Relaxed structures: Zr2Ru3PdSi3

In Zr2Ru3PdSi3, every Pd atom was replaced by Ge, Ir or Pt. Each began in the structure of Zr2Ru3PdSi3, and the atoms and the lattice relaxed within its symmetry.

Zr2Ru3GeSi3 (Amm2), unstable to distortion according to a learned potential, relaxed in PBEsol:
{"group": "Amm2", "cell": {"a": 3.512, "b": 11.858, "c": 6.581}, "sites": [["Ge", "2b", 0.5, 0, 0.4163], ["Ru", "2a", 0, 0, 0.7431], ["Ru", "4d", 0, 0.1231, 0.123], ["Si", "2b", 0.5, 0, 0.999], ["Si", "4d", 0, 0.1643, 0.497], ["Zr", "4e", 0.5, 0.2038, 0.8008]]}

Zr2Ru3IrSi3 (Amm2), relaxed in r2SCAN:
{"group": "Amm2", "cell": {"a": 3.848, "b": 10.558, "c": 6.629}, "sites": [["Ir", "2b", 0.5, 0, 0.5793], ["Ru", "2a", 0, 0, 0.2403], ["Ru", "4d", 0, 0.1295, 0.8755], ["Si", "2b", 0.5, 0, 0.9576], ["Si", "4d", 0, 0.1509, 0.5148], ["Zr", "4e", 0.5, 0.2015, 0.2211]]}

Zr2Ru3IrSi3 (Amm2), relaxed in PBEsol:
{"group": "Amm2", "cell": {"a": 3.823, "b": 10.535, "c": 6.59}, "sites": [["Ir", "2b", 0.5, 0, 0.5784], ["Ru", "2a", 0, 0, 0.2396], ["Ru", "4d", 0, 0.1292, 0.8762], ["Si", "2b", 0.5, 0, 0.9597], ["Si", "4d", 0, 0.1516, 0.5145], ["Zr", "4e", 0.5, 0.2018, 0.2205]]}

Zr2Ru3PtSi3 (Amm2), relaxed in PBEsol:
{"group": "Amm2", "cell": {"a": 3.802, "b": 10.682, "c": 6.602}, "sites": [["Pt", "2b", 0.5, 0, 0.5823], ["Ru", "2a", 0, 0, 0.2422], ["Ru", "4d", 0, 0.1288, 0.8745], ["Si", "2b", 0.5, 0, 0.9744], ["Si", "4d", 0, 0.1536, 0.5099], ["Zr", "4e", 0.5, 0.2057, 0.216]]}

Zr2Ru3GeSi3 (Amm2), held on the lattice of Zr2Ru3PdSi3, relaxed in r2SCAN:
{"group": "Amm2", "cell": {"a": 3.764, "b": 10.881, "c": 6.668}, "sites": [["Ge", "2b", 0.5, 0, 0.5111], ["Ru", "2a", 0, 0, 0.248], ["Ru", "4d", 0, 0.1289, 0.8937], ["Si", "2b", 0.5, 0, 0.9657], ["Si", "4d", 0, 0.1601, 0.5221], ["Zr", "4e", 0.5, 0.2066, 0.2218]]}

Zr2Ru3GeSi3 (Amm2), held on the lattice of Zr2Ru3PdSi3, relaxed in PBEsol:
{"group": "Amm2", "cell": {"a": 3.734, "b": 10.846, "c": 6.633}, "sites": [["Ge", "2b", 0.5, 0, 0.53], ["Ru", "2a", 0, 0, 0.2469], ["Ru", "4d", 0, 0.1276, 0.8887], ["Si", "2b", 0.5, 0, 0.9738], ["Si", "4d", 0, 0.1616, 0.5169], ["Zr", "4e", 0.5, 0.2065, 0.219]]}
